Triclinic Ba3SrIn2Ga2O10 from first principles

This crystal was modelled from Ba2InGaO5 (Ima2) by replacing 25% of the Ba by Sr in an ordered pattern.

How was it computed?
PBEsol: plane-wave DFT (VASP), gave the structure
HSE06: hybrid DFT (VASP), at the PBEsol geometry
MACE-MPA-0: machine-learned potential, relaxed for itself

Computing times, on virtual CPUs of a shared Intel Xeon server
Method | k-points | One run
PBEsol (VASP) | 4×4×4 | 4 min on 8 CPUs
r2SCAN (VASP) | 4×4×4 | 6.2 min on 8 CPUs
rMS-RPBEl (VASP) | 4×4×4 | 7.7 min on 8 CPUs
B3LYP (VASP) | 2×2×2 | 4 min on 16 CPUs
HSE06 (VASP) | 2×2×2 | 5.9 min on 16 CPUs
MACE-MPA-0 | n/a | under 1 s on 1 CPU
One run is the wall time to compute the 18-atom cell from scratch, at fixed geometry with those k-points, plus any analysis of its bands, orbitals and charges, which differs between methods.

Where are the atoms?
The crystal is triclinic (P1). Its primitive cell in POSCAR format:
Ba3SrIn2Ga2O10
1.0
-0.0093 0.0018 5.8697
0.0163 6.097 0.0018
-7.713 3.0286 2.9479
O Ga In Sr Ba
10 2 2 1 3
Direct
0.9456 0.9448 0.4968
0.4258 0.0562 0.521
0.764 0.7625 0.9702
0.7375 0.2418 0.0214
0.2365 0.2363 0.0166
0.2541 0.7722 0.9733
0.6914 0.2151 0.7076
0.3788 0.7928 0.2909
0.8624 0.4176 0.2916
0.1668 0.5625 0.7027
0.2369 0.82 0.5031
0.735 0.1784 0.5031
0.5025 0.0016 0.996
0.002 0.5018 0.9953
0.1002 0.1284 0.7779
0.8807 0.8705 0.2319
0.3782 0.3933 0.2371
0.6136 0.604 0.7633

What does the calculation predict?
Property | Method and value
Band gap (eV) | PBEsol gives 1.58, HSE06 gives 3.03
Formation energy (eV/atom) | PBEsol gives −2.328, MACE-MPA-0 gives −2.351
Volume per atom (Å³) | PBEsol gives 15.34, MACE-MPA-0 gives 16.16
Bulk modulus (GPa) | MACE-MPA-0 gives 93

In PBEsol the gap is direct; the valence edge is mainly O p; the conduction edge is mainly In s and O s.

What is known of its stability?
At 0 K, MACE-MPA-0 finds no imaginary vibration in a supercell of 72 atoms.